Relaxed structures: La2Ni2In

In La2Ni2In, every La atom was replaced by Sc, Ce or Lu. Each began in the structure of La2Ni2In, and the atoms and the lattice relaxed within its symmetry.

Sc2Ni2In (P4/mbm), relaxed in PBE (VASP):
{"group": "P4/mbm", "cell": {"a": 7.224, "c": 3.311}, "sites": [["In", "2a", 0, 0, 0], ["Ni", "4g", 0.1236, 0.3764, 0], ["Sc", "4h", 0.1694, 0.6694, 0.5]]}

Ce2Ni2In (P4/mbm), relaxed in PBE (VASP):
{"group": "P4/mbm", "cell": {"a": 7.537, "c": 3.654}, "sites": [["Ce", "4h", 0.1727, 0.6727, 0.5], ["In", "2a", 0, 0, 0], ["Ni", "4g", 0.1254, 0.3746, 0]]}

Lu2Ni2In (P4/mbm), relaxed in PBE (VASP):
{"group": "P4/mbm", "cell": {"a": 7.376, "c": 3.514}, "sites": [["In", "2a", 0, 0, 0], ["Lu", "4h", 0.1727, 0.6727, 0.5], ["Ni", "4g", 0.1208, 0.3792, 0]]}

Lu2Ni2In (P4/mbm), relaxed in r2SCAN (VASP):
{"group": "P4/mbm", "cell": {"a": 7.334, "c": 3.459}, "sites": [["In", "2a", 0, 0, 0], ["Lu", "4h", 0.1722, 0.6722, 0.5], ["Ni", "4g", 0.1209, 0.3791, 0]]}

Ce2Ni2In (P4/mbm), held on the lattice of La2Ni2In, spin-polarized, relaxed in PBE (VASP):
{"group": "P4/mbm", "cell": {"a": 7.67, "c": 3.883}, "sites": [["Ce", "4h", 0.173, 0.673, 0.5], ["In", "2a", 0, 0, 0], ["Ni", "4g", 0.1228, 0.3772, 0]]}
